Computed properties of Nb5Mn4Ru (P4/mmm)

The starting structure is a calculated one from the Alexandria database (agm003639599).

The DFT code relaxed the cell in PBEsol, with the DFT code's soft PAW datasets, plane waves to 420 eV, Gaussian smearing of 0.1 eV. That geometry also served for the hybrid HSE06. A copy was also relaxed with the machine-learned potential MACE-MPA-0.

Computing times, on virtual CPUs of a shared AMD EPYC server
Method | k-points | One run
PBEsol | 11×11×2 | 41 s on 1 CPU
r2SCAN | 11×11×2 | 32 s on 1 CPU
HSE06 | 10×10×2 | 40 s on 6 CPUs
HISS | 10×10×2 | 67 s on 6 CPUs
MACE-MPA-0 | n/a | under 1 s on 1 CPU
PBEsol+DMFT (w2dynamics) | 12×12×2 | not given
One run is the wall time to compute the 10-atom cell from scratch, at fixed geometry with those k-points, plus any analysis of its bands, orbitals and charges, which differs between methods. DMFT's k-points and times are for primitive cells, which can have fewer atoms, and one run covers its bands and all the iterations of its loop.

The properties listed below are for a state with no moment on Mn. The formation energy's elemental references include antiferromagnetic fcc Mn. HSE06 tends to make a metal's bands too wide and its moments too large, so a GGA is often nearer to measurement. The density of states is a broadened average over interpolated bands, and can be 20% or more from the value at the Fermi level itself.

data_Nb5Mn4Ru
_symmetry_space_group_name_H-M 'P4/mmm'
_symmetry_Int_Tables_number 123
_cell_length_a 3.047
_cell_length_b 3.047
_cell_length_c 15.293
_cell_angle_alpha 90
_cell_angle_beta 90
_cell_angle_gamma 90
loop_
_atom_site_label
_atom_site_fract_x
_atom_site_fract_y
_atom_site_fract_z
Mn1 0.5 0.5 0.0985
Mn2 0.5 0.5 0.2969
Nb1 0 0 0
Nb2 0 0 0.1967
Nb3 0 0 0.3926
Ru1 0.5 0.5 0.5

Formation energy (eV/atom): PBEsol gives −0.163, MACE-MPA-0 gives −0.163
Volume per atom (Å³): PBEsol gives 14.19, MACE-MPA-0 gives 14.77
Bulk modulus (GPa): PBEsol gives 244, MACE-MPA-0 gives 225
Density of states at E_F (states/eV per atom): PBEsol gives 0.52, HSE06 gives 0.33
Shear modulus (GPa): PBEsol gives 90, MACE-MPA-0 gives 76
Debye temperature from elasticity (K): PBEsol gives 432, MACE-MPA-0 gives 399

It has no band gap in PBEsol, and the states at the Fermi level are mainly Mn d and Nb d. It has none in HSE06 or HISS either. Dynamical mean-field theory (PBEsol+DMFT in w2dynamics; U = 6 eV and J = 0.76 eV on Mn d; U = 3 eV and J = 0.48 eV on Nb d; U = 4.7 eV and J = 0.62 eV on Ru d) describes the paramagnet at 600 K. Such results depend on U and J. The paramagnet is a Fermi liquid. It has a mass enhancement of 1.2 and no large unscreened d moment.

At 0 K, PBEsol finds no imaginary vibration at the zone centre.